Computed properties of In3GaSbAs3 (Pm)

In3GaSbAs3 was modelled from In3GaPAs3 (Pm; itself made from InAs by substitution) by replacing P by Sb.

VASP relaxed the cell in PBE, with PBE PAW potentials (Ga_d, As, In_d, Sb), a 520 eV cutoff, Gaussian smearing of 0.02 eV. A copy was also relaxed with the machine-learned potential PET-OMAD-S and SCAN (VASP).

Computing times, on virtual CPUs of a shared server
Method | k-points | One run
PBE (VASP) | 4×6×3 | 3.2 min on 1 CPU
SCAN (VASP) | 4×6×3 | 5.3 min on 8 CPUs
HSEsol (VASP) | 2×3×2 | 4.7 min on 4 CPUs
PET-OMAD-S | n/a | under 1 s on 1 CPU
One run is the wall time to compute the 8-atom cell from scratch, at fixed geometry with those k-points, plus any analysis of its bands, orbitals and charges, which differs between methods.

data_In3GaSbAs3
_symmetry_space_group_name_H-M 'Pm'
_symmetry_Int_Tables_number 6
_cell_length_a 7.176
_cell_length_b 4.366
_cell_length_c 7.591
_cell_angle_alpha 90
_cell_angle_beta 90.01
_cell_angle_gamma 90
loop_
_atom_site_label
_atom_site_fract_x
_atom_site_fract_y
_atom_site_fract_z
Sb1 0.877 0 0.3372
Ga1 0.504 0.5 0.8353
As1 0.8574 0.5 0.8285
As2 0.3864 0 0.6854
As3 0.3789 0.5 0.148
In1 0.0095 0 0.685
In2 0.482 0 0.3348
In3 0.0068 0.5 0.1458

Ga has 4 As at 2.54 to 2.60 Å.

Method | Formation energy (eV/atom) | Volume per atom (Å³) | Bulk modulus (GPa) | Highest TO phonon at Γ (cm⁻¹)
PBE | −0.182 | 29.73 | 46 | 220
PET-OMAD-S | −0.151 | 28.30 | 50 | 230
SCAN | −0.240 | 28.34 | n/a | n/a

It has no band gap in PBE. The tight-binding model GFN1-xTB has no result, as it failed a test of convergence.

At 0 K, PBE finds no imaginary vibration at the zone centre.